Relaxed structures: KHI2

In KHI2, every I atom was replaced by Cl or Br. Each began in the structure of KHI2, and the atoms and the lattice relaxed within its symmetry.

KHI2 (C2/c), relaxed in r2SCAN:
{"group": "C2/c", "cell": {"a": 11.049, "b": 6.059, "c": 10.502, "beta": 115.82}, "sites": [["H", "4a", 0, 0, 0], ["I", "8f", 0.1217, 0.2211, 0.6174], ["K", "4c", 0.25, 0.25, 0]]}

KHI2 (C2/c), relaxed in PBEsol:
{"group": "C2/c", "cell": {"a": 10.877, "b": 5.883, "c": 10.48, "beta": 115.89}, "sites": [["H", "4a", 0, 0, 0], ["I", "8f", 0.1242, 0.225, 0.6208], ["K", "4c", 0.25, 0.25, 0]]}

KHI2 (C2/c), relaxed in r2SCAN+D3(BJ)-ATM:
{"group": "C2/c", "cell": {"a": 10.87, "b": 5.979, "c": 10.387, "beta": 115.62}, "sites": [["H", "4a", 0, 0, 0], ["I", "8f", 0.1227, 0.2248, 0.6181], ["K", "4c", 0.25, 0.25, 0]]}

KHCl2 (C2/c), unstable to distortion according to a learned potential, relaxed in PBEsol:
{"group": "C2/c", "cell": {"a": 10.233, "b": 5.172, "c": 8.913, "beta": 116.61}, "sites": [["Cl", "8f", 0.1108, 0.2125, 0.1057], ["H", "4a", 0, 0, 0], ["K", "4d", 0.25, 0.25, 0.5]]}

KHCl2 (C2/c), unstable to distortion according to a learned potential, relaxed in r2SCAN+D3(BJ)-ATM:
{"group": "C2/c", "cell": {"a": 10.108, "b": 5.185, "c": 8.844, "beta": 116.45}, "sites": [["Cl", "8f", 0.1098, 0.215, 0.1038], ["H", "4a", 0, 0, 0], ["K", "4d", 0.25, 0.25, 0.5]]}

KHBr2 (C2/c), relaxed in PBEsol:
{"group": "C2/c", "cell": {"a": 10.47, "b": 5.465, "c": 9.566, "beta": 116.53}, "sites": [["Br", "8f", 0.1172, 0.2183, 0.6129], ["H", "4a", 0, 0, 0], ["K", "4c", 0.25, 0.25, 0]]}

KHBr2 (C2/c), relaxed in r2SCAN+D3(BJ)-ATM:
{"group": "C2/c", "cell": {"a": 10.401, "b": 5.493, "c": 9.466, "beta": 116.15}, "sites": [["Br", "8f", 0.116, 0.2198, 0.6108], ["H", "4a", 0, 0, 0], ["K", "4c", 0.25, 0.25, 0]]}

KHBr2 (C2/c), held on the lattice of KHI2, relaxed in r2SCAN:
{"group": "C2/c", "cell": {"a": 11.054, "b": 6.052, "c": 10.499, "beta": 115.79}, "sites": [["Br", "8f", 0.1121, 0.1863, 0.612], ["H", "4a", 0, 0, 0], ["K", "4c", 0.25, 0.25, 0]]}

KHBr2 (C2/c), held on the lattice of KHI2, relaxed in PBEsol:
{"group": "C2/c", "cell": {"a": 10.879, "b": 5.882, "c": 10.48, "beta": 115.86}, "sites": [["Br", "8f", 0.1141, 0.1907, 0.6136], ["H", "4a", 0, 0, 0], ["K", "4c", 0.25, 0.25, 0]]}

KHBr2 (C2/c), held on the lattice of KHI2, relaxed in r2SCAN+D3(BJ)-ATM:
{"group": "C2/c", "cell": {"a": 10.874, "b": 5.975, "c": 10.387, "beta": 115.59}, "sites": [["Br", "8f", 0.112, 0.1917, 0.6119], ["H", "4a", 0, 0, 0], ["K", "4c", 0.25, 0.25, 0]]}
